Relaxed structures: Ge2SiC

Films of Ge2SiC with (11-20) faces were cut to different thicknesses. Each has the bulk's composition, and bare surfaces. The in-plane lattice was held at the bulk's, and all atoms relaxed.

The (11-20) surface of Ge2SiC (P3m1), 9.0 Å film, relaxed in PBE (GPAW):
20
Lattice="6.0879 0 0 0 6.2217 0 0 0 20.1843" pbc="T T F"
Si 0.403 4.901 5.897
Ge 5.443 0.722 6.63
C 3.574 0.84 6.998
Ge 2.524 5.444 7.062
Ge 5.515 4.32 8.115
Si 0.444 2.163 8.157
Ge 2.894 2.126 8.369
C 3.481 4.163 8.351
C 3.48 1.144 10.092
Ge 5.523 1.19 10.092
Si 0.417 5.255 10.092
Ge 2.906 5.269 10.092
Ge 2.894 2.126 11.815
C 3.481 4.163 11.834
Si 0.444 2.163 12.027
Ge 5.515 4.32 12.07
Ge 2.524 5.444 13.122
C 3.574 0.84 13.187
Ge 5.443 0.722 13.554
Si 0.403 4.901 14.287
